Relaxed structures: Ba2AgZn3In4

One point defect at a time was put into Ba2AgZn3In4: In-on-Zn antisite (5-fold site); Ba-on-In antisite (site 2 of 3); H interstitial. The perfect cell has 30 atoms. Its lattice was held, and the atoms relaxed.

Ba2AgZn3In4 (P-4m2), relaxed in r2SCAN:
{"group": "P-4m2", "cell": {"a": 4.778, "c": 11.361}, "sites": [["Ag", "1a", 0, 0, 0], ["Ba", "2g", 0, 0.5, 0.7541], ["In", "1c", 0.5, 0.5, 0.5], ["In", "1d", 0, 0, 0.5], ["In", "2g", 0, 0.5, 0.1254], ["Zn", "1b", 0.5, 0.5, 0], ["Zn", "2g", 0, 0.5, 0.3668]]}

Ba2AgZn3In4 (P-4m2), relaxed in PBEsol:
{"group": "P-4m2", "cell": {"a": 4.723, "c": 11.208}, "sites": [["Ag", "1a", 0, 0, 0], ["Ba", "2g", 0, 0.5, 0.7545], ["In", "1c", 0.5, 0.5, 0.5], ["In", "1d", 0, 0, 0.5], ["In", "2g", 0, 0.5, 0.1265], ["Zn", "1b", 0.5, 0.5, 0], ["Zn", "2g", 0, 0.5, 0.3665]]}

Ba2AgZn3In4 (P-4m2), relaxed in r2SCAN+D4:
{"group": "P-4m2", "cell": {"a": 4.763, "c": 11.29}, "sites": [["Ag", "1a", 0, 0, 0], ["Ba", "2g", 0, 0.5, 0.7541], ["In", "1c", 0.5, 0.5, 0.5], ["In", "1d", 0, 0, 0.5], ["In", "2g", 0, 0.5, 0.1257], ["Zn", "1b", 0.5, 0.5, 0], ["Zn", "2g", 0, 0.5, 0.3669]]}

A neutral In-on-Zn antisite (5-fold site) in Ba2AgZn3In4 (P-4m2), 30-atom cell, relaxed in r2SCAN:
30
Lattice="4.7777 4.7777 0 -9.5555 4.7777 0 0 0 11.3608" pbc="T T T"
Zn -2.551 2.363 0.034
Ag 0.022 4.944 0.03
Zn -7.005 7.193 0.034
Ag -4.8 9.389 0.03
In -7.162 4.79 1.404
In -2.393 4.766 1.404
In 2.389 4.778 1.465
Ba -4.802 2.411 2.798
Ba 0 2.389 2.788
Ba -4.754 7.145 2.798
Zn -7.165 4.771 4.138
Zn -2.391 4.784 4.138
Zn 2.389 4.778 4.157
In -2.467 2.392 5.618
In -0.001 4.857 5.622
In -7.088 7.164 5.618
In -4.777 9.476 5.622
In -4.778 4.778 5.662
In -2.389 7.167 5.665
Zn -4.805 2.419 7.172
Zn -4.75 7.136 7.172
In 0 2.389 7.289
Ba -7.18 4.785 8.571
Ba -2.375 4.77 8.571
Ba 2.389 4.778 8.606
In -4.825 2.455 9.853
In -4.73 7.101 9.853
In 0 2.389 10.259
Ag -4.778 4.778 11.344
Zn -2.389 7.167 11.338

A neutral In-on-Zn antisite (5-fold site) in Ba2AgZn3In4 (P-4m2), 30-atom cell, relaxed in PBEsol:
30
Lattice="4.7228 4.7228 0 -9.4456 4.7228 0 0 0 11.2083" pbc="T T T"
Zn -2.549 2.345 0.031
Ag 0.014 4.907 0.027
Zn -6.897 7.1 0.031
Ag -4.737 9.262 0.027
In -7.078 4.732 1.4
In -2.368 4.714 1.4
In 2.361 4.723 1.441
Ba 0 2.361 2.73
Ba -4.746 2.382 2.767
Ba -4.7 7.063 2.767
Zn -7.084 4.718 4.082
Zn -2.362 4.728 4.082
Zn 2.361 4.723 4.091
In -2.42 2.361 5.541
In 0.002 4.783 5.545
In -7.026 7.084 5.541
In -4.725 9.386 5.545
In -4.723 4.723 5.583
In -2.361 7.084 5.587
Zn -4.742 2.383 7.062
Zn -4.703 7.063 7.062
In 0 2.361 7.234
Ba -7.1 4.734 8.454
Ba -2.345 4.712 8.454
Ba 2.361 4.723 8.507
In -4.784 2.437 9.694
In -4.662 7.008 9.694
In 0 2.361 10.15
Ag -4.723 4.723 11.196
Zn -2.361 7.084 11.19

A neutral In-on-Zn antisite (5-fold site) in Ba2AgZn3In4 (P-4m2), 30-atom cell, relaxed in r2SCAN+D4:
30
Lattice="4.7628 4.7628 0 -9.5255 4.7628 0 0 0 11.2899" pbc="T T T"
Zn -2.543 2.354 0.033
Ag 0.025 4.929 0.029
Zn -6.982 7.172 0.033
Ag -4.788 9.359 0.029
In -7.142 4.775 1.395
In -2.383 4.75 1.395
In 2.381 4.763 1.46
Ba -4.787 2.404 2.779
Ba 0 2.381 2.769
Ba -4.739 7.122 2.779
Zn -7.143 4.757 4.111
Zn -2.382 4.769 4.111
Zn 2.381 4.763 4.134
In -2.457 2.385 5.583
In -4.763 4.763 5.624
In -0.002 4.84 5.587
In -7.068 7.141 5.583
In -2.381 7.144 5.629
In -4.761 9.448 5.587
Zn -4.79 2.412 7.126
Zn -4.735 7.114 7.126
In 0 2.381 7.252
Ba -7.158 4.771 8.517
Ba -2.367 4.754 8.517
Ba 2.381 4.763 8.552
In -4.811 2.448 9.79
In -4.715 7.077 9.79
In 0 2.381 10.198
Ag -4.763 4.763 11.275
Zn -2.381 7.144 11.268

A neutral Ba-on-In antisite (site 2 of 3) in Ba2AgZn3In4 (P-4m2), 30-atom cell, relaxed in r2SCAN:
{"group": "C222", "cell": {"a": 6.757, "b": 20.27, "c": 11.361}, "sites": [["Ag", "2a", 0, 0, 0], ["Ag", "4g", 0, 0.3391, 0], ["Ba", "2d", 0, 0, 0.5], ["Ba", "4k", 0.25, 0.25, 0.764], ["Ba", "8l", 0.2449, 0.4138, 0.2413], ["In", "2c", 0, 0.5, 0.5], ["In", "4h", 0, 0.1704, 0.5], ["In", "4h", 0, 0.3237, 0.5], ["In", "4k", 0.25, 0.25, 0.1145], ["In", "8l", 0.2462, 0.0806, 0.8704], ["Zn", "2b", 0, 0.5, 0], ["Zn", "4g", 0, 0.1616, 0], ["Zn", "4k", 0.25, 0.25, 0.3562], ["Zn", "8l", 0.2164, 0.4035, 0.6381]]}

A neutral Ba-on-In antisite (site 2 of 3) in Ba2AgZn3In4 (P-4m2), 30-atom cell, relaxed in PBEsol:
{"group": "C222", "cell": {"a": 6.679, "b": 20.037, "c": 11.208}, "sites": [["Ag", "2a", 0, 0, 0], ["Ag", "4g", 0, 0.3403, 0], ["Ba", "2d", 0, 0, 0.5], ["Ba", "4k", 0.25, 0.25, 0.7656], ["Ba", "8l", 0.245, 0.4137, 0.2423], ["In", "2c", 0, 0.5, 0.5], ["In", "4h", 0, 0.1701, 0.5], ["In", "4h", 0, 0.3229, 0.5], ["In", "4k", 0.25, 0.25, 0.1132], ["In", "8l", 0.2462, 0.0799, 0.8686], ["Zn", "2b", 0, 0.5, 0], ["Zn", "4g", 0, 0.1602, 0], ["Zn", "4k", 0.25, 0.25, 0.3539], ["Zn", "8l", 0.2174, 0.4034, 0.6372]]}

A neutral Ba-on-In antisite (site 2 of 3) in Ba2AgZn3In4 (P-4m2), 30-atom cell, relaxed in r2SCAN+D4:
{"group": "C222", "cell": {"a": 6.736, "b": 20.207, "c": 11.29}, "sites": [["Ag", "2a", 0, 0, 0], ["Ag", "4g", 0, 0.3398, 0], ["Ba", "2d", 0, 0, 0.5], ["Ba", "4k", 0.25, 0.25, 0.7646], ["Ba", "8l", 0.245, 0.4138, 0.2422], ["In", "2c", 0, 0.5, 0.5], ["In", "4h", 0, 0.1704, 0.5], ["In", "4h", 0, 0.3233, 0.5], ["In", "4k", 0.25, 0.25, 0.1136], ["In", "8l", 0.2459, 0.0803, 0.8695], ["Zn", "2b", 0, 0.5, 0], ["Zn", "4g", 0, 0.161, 0], ["Zn", "4k", 0.25, 0.25, 0.3555], ["Zn", "8l", 0.2166, 0.4034, 0.6374]]}

A neutral H interstitial in Ba2AgZn3In4 (P-4m2), 30-atom cell, relaxed in r2SCAN:
31
Lattice="4.7777 4.7777 0 -9.5555 4.7777 0 0 0 11.3608" pbc="T T T"
Zn -2.601 2.469 0.043
Zn -6.974 7.237 0.046
Zn -2.117 7.153 0
In -7.232 4.804 1.324
In 2.255 4.827 1.389
In -2.447 4.83 1.459
Ba -0.046 2.408 2.711
Ba -4.815 7.194 2.725
Ba -4.811 2.428 2.886
Zn -7.227 4.824 4.083
Zn 2.382 4.777 4.11
Zn -2.424 4.809 4.19
In -2.363 2.369 5.635
In 0.018 4.746 5.643
In -4.85 4.866 5.646
In -2.459 7.244 5.643
In -0.023 0.019 5.666
In 2.37 2.407 5.677
Zn -4.794 2.42 7.032
Zn -0.034 2.389 7.208
Zn -4.777 7.207 7.233
Ba -2.372 4.795 8.434
Ba 2.39 4.738 8.589
Ba -7.184 4.871 8.609
In -4.735 2.418 9.693
H 2.009 2.428 9.801
In -0.12 2.456 10.014
In -4.54 7.106 10.005
Ag -4.811 4.656 11.333
Ag 4.638 4.75 11.327
Ag -0.123 4.944 11.316

A neutral H interstitial in Ba2AgZn3In4 (P-4m2), 30-atom cell, relaxed in PBEsol:
31
Lattice="4.7228 4.7228 0 -9.4456 4.7228 0 0 0 11.2083" pbc="T T T"
Zn -2.617 2.458 0.033
Zn -2.067 7.074 0.007
Zn -6.93 7.165 0.039
In -7.141 4.755 1.311
In 2.232 4.791 1.375
In -2.416 4.779 1.463
Ba -0.04 2.386 2.655
Ba -4.764 7.113 2.672
Ba -4.757 2.401 2.88
Zn 2.366 4.716 4.049
Zn -7.151 4.778 4.019
Zn -2.393 4.752 4.146
In -0.022 0.021 5.599
In -2.314 2.333 5.56
In 2.338 2.379 5.612
In 0.029 4.667 5.568
In -4.806 4.83 5.567
In -2.458 7.168 5.564
Zn -4.745 2.39 6.885
Zn -0.026 2.356 7.155
Zn -4.737 7.127 7.165
Ba -2.349 4.735 8.304
Ba 2.367 4.692 8.489
Ba -7.114 4.805 8.508
In -4.694 2.385 9.498
H 2.059 2.399 9.605
In -0.124 2.44 9.915
In -4.492 6.992 9.887
Ag -4.743 4.555 11.187
Ag 4.594 4.684 11.179
Ag -0.12 4.918 11.165

A neutral H interstitial in Ba2AgZn3In4 (P-4m2), 30-atom cell, relaxed in r2SCAN+D4:
31
Lattice="4.7628 4.7628 0 -9.5255 4.7628 0 0 0 11.2899" pbc="T T T"
Zn -2.602 2.465 0.042
Zn -2.107 7.13 0.003
Zn -6.964 7.215 0.041
In -7.205 4.79 1.316
In 2.249 4.815 1.38
In -2.437 4.814 1.457
Ba -0.043 2.401 2.691
Ba -4.801 7.172 2.703
Ba -4.795 2.42 2.877
Zn -7.206 4.812 4.057
Zn 2.376 4.761 4.083
Zn -2.417 4.793 4.17
In -0.023 0.019 5.633
In -2.351 2.358 5.601
In 2.362 2.4 5.643
In 0.021 4.725 5.608
In -4.839 4.856 5.61
In -2.458 7.225 5.608
Zn -4.78 2.412 6.975
Zn -0.032 2.38 7.171
Zn -4.765 7.185 7.195
Ba -2.367 4.779 8.377
Ba 2.382 4.726 8.538
Ba -7.164 4.854 8.558
In -4.724 2.409 9.619
H 2.023 2.421 9.72
In -4.526 7.077 9.949
In -0.123 2.453 9.959
Ag -0.122 4.935 11.245
Ag -4.791 4.632 11.264
Ag 4.628 4.736 11.257
